Relaxed structures: Li

One point defect at a time was put into pure Li: Li vacancy; Li interstitial; C interstitial. The perfect cell has 54 atoms. Its lattice was held, and the atoms relaxed.

Li (Im-3m), relaxed in WC (SIESTA):
{"group": "Im-3m", "cell": {"a": 3.423}, "sites": [["Li", "2a", 0, 0, 0]]}

A neutral Li vacancy in Li (Im-3m), 54-atom cell, relaxed in PBEsol (VASP):
{"group": "Pm-3m", "cell": {"a": 10.278}, "sites": [["Li", "1b", 0.5, 0.5, 0.5], ["Li", "6e", 0, 0, 0.3453], ["Li", "6f", 0.1657, 0.5, 0.5], ["Li", "8g", 0.1558, 0.1558, 0.1558], ["Li", "8g", 0.3285, 0.3285, 0.3285], ["Li", "12i", 0, 0.3309, 0.3309], ["Li", "12j", 0.1675, 0.1675, 0.5]]}

A neutral Li vacancy in Li (Im-3m), 54-atom cell, relaxed in WC (SIESTA):
{"group": "Pm-3m", "cell": {"a": 10.27}, "sites": [["Li", "1b", 0.5, 0.5, 0.5], ["Li", "6e", 0, 0, 0.3456], ["Li", "6f", 0.1655, 0.5, 0.5], ["Li", "8g", 0.1558, 0.1558, 0.1558], ["Li", "8g", 0.3285, 0.3285, 0.3285], ["Li", "12i", 0, 0.3308, 0.3308], ["Li", "12j", 0.1675, 0.1675, 0.5]]}

A neutral Li interstitial in Li (Im-3m), 54-atom cell, relaxed in PBEsol (VASP):
55
Lattice="0 10.2781 0 10.2781 0 0 0 0 -10.2781" pbc="T T T"
Li 6.807 6.812 -10.274
Li 6.846 3.435 -10.172
Li 0.067 6.836 -10.214
Li 3.472 10.205 -10.217
Li 0.828 9.486 -9.265
Li 8.64 1.64 -8.55
Li 1.681 1.816 -8.624
Li 8.473 8.611 -8.629
Li 5.108 1.714 -8.545
Li 1.749 5.086 -8.504
Li 5.062 5.214 -8.544
Li 8.576 5.169 -8.55
Li 5.193 8.52 -8.497
Li 2.353 7.905 -8.124
Li 3.331 0.027 -6.918
Li 6.844 3.441 -6.891
Li 10.24 6.952 -6.907
Li 6.868 0.033 -6.845
Li 3.459 3.422 -6.794
Li 10.25 3.407 -6.844
Li 6.862 6.812 -6.79
Li 0.018 10.259 -6.729
Li 3.709 6.585 -6.445
Li 1.625 5.16 -5.168
Li 5.124 8.662 -5.155
Li 1.727 1.735 -5.131
Li 5.139 1.673 -5.107
Li 8.52 1.76 -5.136
Li 5.245 5.014 -5.054
Li 8.614 5.133 -5.103
Li 1.763 8.524 -5.136
Li 8.535 8.56 -5.123
Li 6.785 3.496 -3.553
Li 10.231 0.052 -3.464
Li 3.389 3.487 -3.457
Li 6.788 6.869 -3.478
Li 0.027 3.36 -3.379
Li 3.453 6.819 -3.387
Li 0.015 6.887 -3.421
Li 3.395 10.272 -3.409
Li 6.916 10.269 -3.373
Li 8.233 2.057 -1.927
Li 5.109 1.766 -1.761
Li 8.525 5.174 -1.761
Li 1.681 5.122 -1.712
Li 5.211 5.071 -1.732
Li 8.555 8.466 -1.668
Li 1.644 8.635 -1.69
Li 5.168 8.584 -1.728
Li 1.797 1.706 -1.64
Li 9.756 0.483 -0.631
Li 3.445 6.842 -0.145
Li 6.812 0.075 -0.043
Li 3.466 3.476 0
Li 10.203 3.451 -0.041

A neutral C interstitial in Li (Im-3m), 54-atom cell, relaxed in PBEsol (VASP):
{"group": "P-4m2", "cell": {"a": 10.278, "c": 10.278}, "sites": [["C", "1b", 0.5, 0.5, 0], ["Li", "2g", 0, 0.5, 0.0675], ["Li", "2g", 0, 0.5, 0.442], ["Li", "2g", 0, 0.5, 0.7557], ["Li", "4j", 0, 0.1585, 0.093], ["Li", "4j", 0, 0.1595, 0.7256], ["Li", "4j", 0, 0.1851, 0.4363], ["Li", "4k", 0.3109, 0.5, 0.0677], ["Li", "4k", 0.3469, 0.5, 0.4018], ["Li", "4k", 0.366, 0.5, 0.8202], ["Li", "8l", 0.1552, 0.342, 0.2535], ["Li", "8l", 0.1589, 0.3153, 0.9093], ["Li", "8l", 0.1916, 0.3477, 0.5997]]}

A neutral C interstitial in Li (Im-3m), 54-atom cell, relaxed in WC (SIESTA):
{"group": "P-4m2", "cell": {"a": 10.27, "c": 10.27}, "sites": [["C", "1b", 0.5, 0.5, 0], ["Li", "2g", 0, 0.5, 0.066], ["Li", "2g", 0, 0.5, 0.4421], ["Li", "2g", 0, 0.5, 0.7554], ["Li", "4j", 0, 0.1586, 0.0928], ["Li", "4j", 0, 0.1596, 0.7263], ["Li", "4j", 0, 0.1845, 0.435], ["Li", "4k", 0.3092, 0.5, 0.0679], ["Li", "4k", 0.3458, 0.5, 0.4029], ["Li", "4k", 0.3636, 0.5, 0.8151], ["Li", "8l", 0.1547, 0.3426, 0.253], ["Li", "8l", 0.1588, 0.3146, 0.909], ["Li", "8l", 0.1907, 0.3466, 0.5992]]}
